Relaxed structures: TaCrN

In TaCrN, one N atom in 9 (site 2 of 2) was replaced by C, O or S. All runs used one cell of 27 atoms, in which the atoms and the lattice relaxed.

TaCrN (P31m), relaxed in PBEsol (our DFT code):
{"group": "P31m", "cell": {"a": 5.042, "c": 4.612}, "sites": [["Cr", "3c", 0, 0.6818, 0.2601], ["N", "1a", 0, 0, 0.0386], ["N", "2b", "1/3", "2/3", 0.462], ["Ta", "3c", 0, 0.3328, 0.7524]]}

TaCrN (P31m), relaxed in BEEF-vdW (VASP):
{"group": "P31m", "cell": {"a": 5.108, "c": 4.66}, "sites": [["Cr", "3c", 0, 0.6821, 0.2594], ["N", "1a", 0, 0, 0.0367], ["N", "2b", "1/3", "2/3", 0.4638], ["Ta", "3c", 0, 0.3327, 0.7525]]}

TaCrN (P31m), relaxed in r2SCAN+rVV10 (our DFT code):
{"group": "P31m", "cell": {"a": 5.054, "c": 4.627}, "sites": [["Cr", "3c", 0, 0.3177, 0.7405], ["N", "1a", 0, 0, 0.9609], ["N", "2b", "1/3", "2/3", 0.5376], ["Ta", "3c", 0, 0.6675, 0.2475]]}

TaCrN (P31m), relaxed in HSE06 (our DFT code):
{"group": "P31m", "cell": {"a": 5.074, "c": 4.564}, "sites": [["Cr", "3c", 0, 0.314, 0.7374], ["N", "1a", 0, 0, 0.9604], ["N", "2b", "1/3", "2/3", 0.5397], ["Ta", "3c", 0, 0.6676, 0.2493]]}

C substituting for N (site 2 of 2) in TaCrN (P31m), 1 in 9, relaxed in r2SCAN (our DFT code):
{"group": "R3m", "cell": {"a": 8.787, "c": 13.914}, "sites": [["C", "3a", 0, 0, 0.0156], ["Cr", "9b", 0.1059, 0.2117, 0.4199], ["Cr", "9b", 0.1059, 0.2117, 0.7528], ["Cr", "9b", 0.1087, 0.2174, 0.0864], ["N", "3a", 0, 0, 0.3463], ["N", "3a", 0, 0, 0.6795], ["N", "18c", 0, 0.3332, 0.821], ["Ta", "9b", 0.2214, 0.1107, 0.917], ["Ta", "9b", 0.2217, 0.1109, 0.2508], ["Ta", "9b", 0.222, 0.111, 0.584]]}

C substituting for N (site 2 of 2) in TaCrN (P31m), 1 in 9, relaxed in PBEsol (our DFT code):
{"group": "R3m", "cell": {"a": 8.746, "c": 13.835}, "sites": [["C", "3a", 0, 0, 0.015], ["Cr", "9b", 0.1062, 0.2124, 0.4198], ["Cr", "9b", 0.1063, 0.2126, 0.753], ["Cr", "9b", 0.109, 0.218, 0.0865], ["N", "3a", 0, 0, 0.3461], ["N", "3a", 0, 0, 0.6796], ["N", "18c", 0.0002, 0.3334, 0.4875], ["Ta", "9b", 0.222, 0.111, 0.9173], ["Ta", "9b", 0.222, 0.111, 0.2508], ["Ta", "9b", 0.2222, 0.4444, 0.2509]]}

C substituting for N (site 2 of 2) in TaCrN (P31m), 1 in 9, relaxed in BEEF-vdW (VASP):
{"group": "R3m", "cell": {"a": 8.859, "c": 13.976}, "sites": [["C", "3a", 0, 0, 0.0145], ["Cr", "9b", 0.1061, 0.2123, 0.4196], ["Cr", "9b", 0.1063, 0.2127, 0.7526], ["Cr", "9b", 0.1085, 0.217, 0.0863], ["N", "3a", 0, 0, 0.3455], ["N", "3a", 0, 0, 0.6789], ["N", "18c", 0.0002, 0.3335, 0.4881], ["Ta", "9b", 0.2216, 0.1108, 0.9174], ["Ta", "9b", 0.222, 0.111, 0.2509], ["Ta", "9b", 0.2222, 0.1111, 0.5842]]}

C substituting for N (site 2 of 2) in TaCrN (P31m), 1 in 9, relaxed in r2SCAN+rVV10 (our DFT code):
{"group": "R3m", "cell": {"a": 8.767, "c": 13.885}, "sites": [["C", "3a", 0, 0, 0.0157], ["Cr", "9b", 0.106, 0.212, 0.4197], ["Cr", "9b", 0.1061, 0.2121, 0.7527], ["Cr", "9b", 0.109, 0.2179, 0.0862], ["N", "3a", 0, 0, 0.3464], ["N", "3a", 0, 0, 0.6796], ["N", "18c", 0, 0.3332, 0.8209], ["Ta", "9b", 0.2215, 0.1108, 0.9171], ["Ta", "9b", 0.2218, 0.1109, 0.251], ["Ta", "9b", 0.2221, 0.1111, 0.5842]]}

C substituting for N (site 2 of 2) in TaCrN (P31m), 1 in 9, relaxed in HSE06 (our DFT code):
{"group": "R3m", "cell": {"a": 8.794, "c": 13.723}, "sites": [["C", "3a", 0, 0, 0.0163], ["Cr", "9b", 0.1042, 0.2084, 0.4213], ["Cr", "9b", 0.1045, 0.209, 0.7537], ["Cr", "9b", 0.1084, 0.2167, 0.0868], ["N", "3a", 0, 0, 0.3461], ["N", "3a", 0, 0, 0.6794], ["N", "18c", 0.0003, 0.3333, 0.8202], ["Ta", "9b", 0.2212, 0.1106, 0.916], ["Ta", "9b", 0.2221, 0.4443, 0.2503], ["Ta", "9b", 0.2222, 0.1111, 0.2508]]}

O substituting for N (site 2 of 2) in TaCrN (P31m), 1 in 9, relaxed in r2SCAN (our DFT code):
{"group": "R3m", "cell": {"a": 8.82, "c": 13.79}, "sites": [["Cr", "9b", 0.0865, 0.5432, 0.7446], ["Cr", "9b", 0.103, 0.206, 0.4219], ["Cr", "9b", 0.1092, 0.2183, 0.7526], ["N", "3a", 0, 0, 0.3436], ["N", "3a", 0, 0, 0.6824], ["N", "18c", 0.0002, 0.3327, 0.4889], ["O", "3a", 0, 0, 0.0208], ["Ta", "9b", 0.2208, 0.1104, 0.9178], ["Ta", "9b", 0.2218, 0.1109, 0.2515], ["Ta", "9b", 0.2222, 0.4444, 0.2515]]}

O substituting for N (site 2 of 2) in TaCrN (P31m), 1 in 9, relaxed in PBEsol (our DFT code):
{"group": "R3m", "cell": {"a": 8.776, "c": 13.713}, "sites": [["Cr", "9b", 0.0889, 0.5444, 0.7459], ["Cr", "9b", 0.1033, 0.2067, 0.4212], ["Cr", "9b", 0.1087, 0.2175, 0.7533], ["N", "3a", 0, 0, 0.343], ["N", "3a", 0, 0, 0.6819], ["N", "18c", 0.0009, 0.3352, 0.1552], ["O", "3a", 0, 0, 0.0219], ["Ta", "9b", 0.221, 0.1105, 0.918], ["Ta", "9b", 0.2221, 0.4442, 0.2516], ["Ta", "9b", 0.2221, 0.1111, 0.2507]]}

O substituting for N (site 2 of 2) in TaCrN (P31m), 1 in 9, relaxed in BEEF-vdW (VASP):
{"group": "R3m", "cell": {"a": 8.892, "c": 13.866}, "sites": [["Cr", "9b", 0.0862, 0.5431, 0.7449], ["Cr", "9b", 0.1031, 0.2062, 0.4213], ["Cr", "9b", 0.1093, 0.2187, 0.7525], ["N", "3a", 0, 0, 0.3424], ["N", "3a", 0, 0, 0.6818], ["N", "18c", 0.0007, 0.3349, 0.156], ["O", "3a", 0, 0, 0.0216], ["Ta", "9b", 0.2214, 0.1107, 0.918], ["Ta", "9b", 0.222, 0.111, 0.251], ["Ta", "9b", 0.2221, 0.4443, 0.2516]]}

O substituting for N (site 2 of 2) in TaCrN (P31m), 1 in 9, relaxed in r2SCAN+rVV10 (our DFT code):
{"group": "R3m", "cell": {"a": 8.797, "c": 13.763}, "sites": [["Cr", "9b", 0.087, 0.5435, 0.7447], ["Cr", "9b", 0.1032, 0.2064, 0.4217], ["Cr", "9b", 0.1094, 0.2187, 0.7524], ["N", "3a", 0, 0, 0.3438], ["N", "3a", 0, 0, 0.6825], ["N", "18c", 0.0003, 0.3328, 0.4888], ["O", "3a", 0, 0, 0.0212], ["Ta", "9b", 0.2207, 0.1104, 0.918], ["Ta", "9b", 0.2217, 0.1109, 0.2514], ["Ta", "9b", 0.2222, 0.4444, 0.2515]]}

O substituting for N (site 2 of 2) in TaCrN (P31m), 1 in 9, relaxed in HSE06 (our DFT code):
{"group": "R3m", "cell": {"a": 8.814, "c": 13.627}, "sites": [["Cr", "9b", 0.0983, 0.5492, 0.745], ["Cr", "9b", 0.1033, 0.2065, 0.4229], ["Cr", "9b", 0.1068, 0.2137, 0.7557], ["N", "3a", 0, 0, 0.3457], ["N", "3a", 0, 0, 0.6829], ["N", "18c", 0, 0.3359, 0.8208], ["O", "3a", 0, 0, 0.0178], ["Ta", "9b", 0.2219, 0.1109, 0.5849], ["Ta", "9b", 0.2221, 0.4443, 0.5827], ["Ta", "9b", 0.2222, 0.1111, 0.2517]]}

S substituting for N (site 2 of 2) in TaCrN (P31m), 1 in 9, relaxed in r2SCAN (our DFT code):
{"group": "R3m", "cell": {"a": 8.923, "c": 13.734}, "sites": [["Cr", "9b", 0.0557, 0.5279, 0.7405], ["Cr", "9b", 0.1034, 0.2067, 0.4199], ["Cr", "9b", 0.1095, 0.219, 0.751], ["N", "3a", 0, 0, 0.3421], ["N", "3a", 0, 0, 0.6825], ["N", "18c", 0.0002, 0.3367, 0.156], ["S", "3a", 0, 0, 0.0577], ["Ta", "9b", 0.2191, 0.1096, 0.2469], ["Ta", "9b", 0.2199, 0.11, 0.9169], ["Ta", "9b", 0.2213, 0.1106, 0.5852]]}

S substituting for N (site 2 of 2) in TaCrN (P31m), 1 in 9, relaxed in PBEsol (our DFT code):
{"group": "R3m", "cell": {"a": 8.895, "c": 13.613}, "sites": [["Cr", "9b", 0.0566, 0.5283, 0.7422], ["Cr", "9b", 0.1034, 0.2068, 0.4191], ["Cr", "9b", 0.1088, 0.2175, 0.7522], ["N", "3a", 0, 0, 0.3406], ["N", "3a", 0, 0, 0.6817], ["N", "18c", 0.0007, 0.3387, 0.1557], ["S", "3a", 0, 0, 0.0582], ["Ta", "9b", 0.2194, 0.1097, 0.245], ["Ta", "9b", 0.2203, 0.1102, 0.9177], ["Ta", "9b", 0.2215, 0.1108, 0.5855]]}

S substituting for N (site 2 of 2) in TaCrN (P31m), 1 in 9, relaxed in BEEF-vdW (VASP):
{"group": "R3m", "cell": {"a": 8.995, "c": 13.796}, "sites": [["Cr", "9b", 0.0562, 0.5281, 0.7409], ["Cr", "9b", 0.1032, 0.2065, 0.4195], ["Cr", "9b", 0.1101, 0.2203, 0.7509], ["N", "3a", 0, 0, 0.3405], ["N", "3a", 0, 0, 0.682], ["N", "18c", 0.0003, 0.3377, 0.1565], ["S", "3a", 0, 0, 0.0572], ["Ta", "9b", 0.2197, 0.1098, 0.2462], ["Ta", "9b", 0.2201, 0.1101, 0.9176], ["Ta", "9b", 0.2214, 0.1107, 0.5854]]}

S substituting for N (site 2 of 2) in TaCrN (P31m), 1 in 9, relaxed in r2SCAN+rVV10 (our DFT code):
{"group": "R3m", "cell": {"a": 8.903, "c": 13.699}, "sites": [["Cr", "9b", 0.0554, 0.5277, 0.7404], ["Cr", "9b", 0.1035, 0.2069, 0.4197], ["Cr", "9b", 0.1095, 0.219, 0.751], ["N", "3a", 0, 0, 0.3421], ["N", "3a", 0, 0, 0.6824], ["N", "18c", 0.0002, 0.337, 0.156], ["S", "3a", 0, 0, 0.0587], ["Ta", "9b", 0.2189, 0.1094, 0.2464], ["Ta", "9b", 0.2197, 0.1099, 0.9173], ["Ta", "9b", 0.2214, 0.1107, 0.5854]]}

S substituting for N (site 2 of 2) in TaCrN (P31m), 1 in 9, relaxed in HSE06 (our DFT code):
{"group": "R3m", "cell": {"a": 8.881, "c": 13.644}, "sites": [["Cr", "9b", 0.0559, 0.528, 0.7403], ["Cr", "9b", 0.1023, 0.2046, 0.4221], ["Cr", "9b", 0.1087, 0.5544, 0.415], ["N", "3a", 0, 0, 0.3447], ["N", "3a", 0, 0, 0.686], ["N", "18c", 0.0008, 0.3357, 0.1555], ["S", "3a", 0, 0, 0.0571], ["Ta", "9b", 0.2182, 0.1091, 0.2475], ["Ta", "9b", 0.2204, 0.1102, 0.9157], ["Ta", "9b", 0.221, 0.1105, 0.5859]]}
